Computed properties of WTiSTe3 (P-3m1)

This crystal was modelled from WMoSTe3 (P-3m1; itself made from MoTe2 by substitution) by replacing Mo by Ti.

The geometry is from rev-vdW-DF2 (VASP, 450 eV cutoff) under symmetry constraints.

Computing times, on virtual CPUs of a shared server
Method | k-points | One run
rev-vdW-DF2 (VASP) | 10×10×1 | not given
r2SCAN (GPAW) | 10×10×1 | 11 min on 6 CPUs
One run is the wall time to compute the 12-atom cell from scratch, at fixed geometry with those k-points, plus any analysis of its bands, orbitals and charges, which differs between methods.

The formation energy's elemental references include the S8 molecule.

data_WTiSTe3
_symmetry_space_group_name_H-M 'P-3m1'
_symmetry_Int_Tables_number 164
_cell_length_a 3.533
_cell_length_b 3.533
_cell_length_c 27.031
_cell_angle_alpha 90
_cell_angle_beta 90
_cell_angle_gamma 120
loop_
_atom_site_label
_atom_site_fract_x
_atom_site_fract_y
_atom_site_fract_z
S1 0.3333 0.6667 0.0557
Ti1 0.6667 0.3333 0.1034
Te1 0.6667 0.3333 0.3026
Te2 0.3333 0.6667 0.1756
Te3 0.6667 0.3333 0.4376
W1 0.3333 0.6667 0.3702

Ti has 3 S at 2.41 and 3 Te at 2.82 Å.

Property | rev-vdW-DF2
Formation energy (eV/atom) | −0.524
Volume per atom (Å³) | 24.35

It has no band gap in rev-vdW-DF2.